Relaxed structures: Mg2TeO5

In Mg2TeO5, every O atom was replaced by S or Se. Each began in the structure of Mg2TeO5, and the atoms and the lattice relaxed within its symmetry.

Mg2TeO5 (C2/c), relaxed in r2SCAN (VASP):
{"group": "C2/c", "cell": {"a": 10.337, "b": 5.144, "c": 7.167, "beta": 112.3}, "sites": [["Mg", "8f", 0.1354, 0.4839, 0.2351], ["O", "4e", 0, 0.1812, 0.75], ["O", "8f", 0.0774, 0.3193, 0.456], ["O", "8f", 0.178, 0.1403, 0.1427], ["Te", "4a", 0, 0, 0]]}

Mg2TeO5 (C2/c), relaxed in PBEsol (VASP):
{"group": "C2/c", "cell": {"a": 10.394, "b": 5.169, "c": 7.197, "beta": 112.42}, "sites": [["Mg", "8f", 0.1353, 0.4836, 0.2353], ["O", "4e", 0, 0.1838, 0.75], ["O", "8f", 0.0775, 0.3206, 0.4562], ["O", "8f", 0.1785, 0.1411, 0.1436], ["Te", "4a", 0, 0, 0]]}

Mg2TeS5 (C2/c), unstable to distortion according to a learned potential, relaxed in PBEsol (VASP):
{"group": "C2/c", "cell": {"a": 11.907, "b": 6.662, "c": 8.837, "beta": 102.66}, "sites": [["Mg", "8f", 0.108, 0.4935, 0.676], ["S", "4e", 0, 0.1971, 0.25], ["S", "8f", 0.0974, 0.325, 0.9285], ["S", "8f", 0.2216, 0.2057, 0.5961], ["Te", "4a", 0, 0, 0]]}

Mg2TeSe5 (C2/c), unstable to distortion according to a learned potential, relaxed in PBEsol (VASP):
{"group": "C2/c", "cell": {"a": 12.398, "b": 7.015, "c": 9.34, "beta": 102.27}, "sites": [["Mg", "8f", 0.1015, 0.4877, 0.6694], ["Se", "4e", 0, 0.1982, 0.25], ["Se", "8f", 0.1034, 0.3238, 0.929], ["Se", "8f", 0.2185, 0.1978, 0.6048], ["Te", "4a", 0, 0, 0]]}
